GaB3P2Sb2 (R3m)

GaB3P2Sb2 was built from GaAl3P2Sb2 (R3m; itself made from AlSb by substitution) by replacing Al by B.

The geometry is from PBE (VASP, 520 eV cutoff) under symmetry constraints. Single-point runs followed with LAK (VASP). Values from the machine-learned potential SevenNet-l3i5 follow a separate relaxation.

Computing times, on virtual CPUs of a shared server
Method | k-points | One run
PBE (VASP) | 8×8×8 | 3 min on 1 CPU
LAK (VASP) | 8×8×8 | 8.5 min on 1 CPU
SevenNet-l3i5 | n/a | under 1 s on 1 CPU
One run is the wall time to compute the 8-atom cell from scratch, at fixed geometry with those k-points, plus any analysis of its bands, orbitals and charges, which differs between methods.

The formation energy's elemental references include orthorhombic P.

The crystal is trigonal (R3m). Its primitive cell in extended XYZ format, in Å:
8
Lattice="3.6505 0 0 -1.8253 -3.1615 0 0 2.1076 -12.0054" pbc="T T T"
B 0 0 -0.148
B 1.825 -1.054 -2.718
B 0 -2.108 -5.801
P 1.825 -1.054 -0.771
P 1.825 -1.054 -10.187
Ga 0 0 -9.27
Sb 0 -2.108 -3.523
Sb 0 0 -6.599

Ga has 3 P at 2.30 and 1 Sb at 2.67 Å.

At 0 K, SevenNet-l3i5 finds no imaginary vibration in a supercell of 32 atoms. In PBE it is unstable against its elements.

Property | Method and value
Band gap (eV) | PBE gives 0.51, LAK gives 0.96
Formation energy (eV/atom) | PBE gives 0.098, SevenNet-l3i5 gives 0.077
Volume per atom (Å³) | PBE gives 17.32, SevenNet-l3i5 gives 16.78
Bulk modulus (GPa) | SevenNet-l3i5 gives 97
Harmonic-mean hole mass (m_e) | PBE gives 0.23

In PBE the gap is nearly direct; the valence edge is mainly B p, P p and Sb p.